Relaxed structures: Ca2CuF8

In Ca2CuF8, every Ca atom was replaced by Mg or Sr. Each began in the structure of Ca2CuF8, and the atoms and the lattice relaxed within its symmetry.

Sr2CuF8 (C2/m), spin-polarized, relaxed in PBEsol (GPAW):
{"group": "C2/m", "cell": {"a": 9.916, "b": 7.524, "c": 4.632, "beta": 110.16}, "sites": [["Cu", "2a", 0, 0, 0], ["F", "4i", 0.0907, 0.5, 0.8067], ["F", "4i", 0.1084, 0, 0.7663], ["F", "8j", 0.1253, 0.1724, 0.2546], ["Sr", "4i", 0.1639, 0.5, 0.359]]}

Sr2CuF8 (C2/m), held on the lattice of Ca2CuF8, spin-polarized, relaxed in r2SCAN (VASP):
{"group": "C2/m", "cell": {"a": 9.481, "b": 7.189, "c": 4.439, "beta": 110.12}, "sites": [["Cu", "2a", 0, 0, 0], ["F", "4i", 0.0955, 0.5, 0.8119], ["F", "4i", 0.1075, 0, 0.7534], ["F", "8j", 0.1265, 0.1779, 0.2479], ["Sr", "4i", 0.1666, 0.5, 0.3655]]}

Sr2CuF8 (C2/m), held on the lattice of Ca2CuF8, spin-polarized, relaxed in PBEsol (GPAW):
{"group": "C2/m", "cell": {"a": 9.49, "b": 7.213, "c": 4.425, "beta": 110.17}, "sites": [["Cu", "2a", 0, 0, 0], ["F", "4i", 0.0944, 0.5, 0.8112], ["F", "4i", 0.109, 0, 0.7522], ["F", "8j", 0.1283, 0.1789, 0.2511], ["Sr", "4i", 0.1658, 0.5, 0.3651]]}
